Relaxed structures: MnFe4B2Si

In MnFe4B2Si, a fraction x of the Mn atoms was replaced by Cr. Every composition used one cell of 16 atoms with 2 of these sites, and the atoms and the lattice relaxed.

MnFe4B2Si (I4/mcm), spin-polarized, relaxed in PBEsol (GPAW):
{"group": "I4/mcm", "cell": {"a": 5.491, "c": 10.131}, "sites": [["B", "8h", 0.1209, 0.3791, 0], ["Fe", "16l", 0.167, 0.333, 0.3636], ["Mn", "4c", 0, 0, 0], ["Si", "4a", 0, 0, 0.25]]}
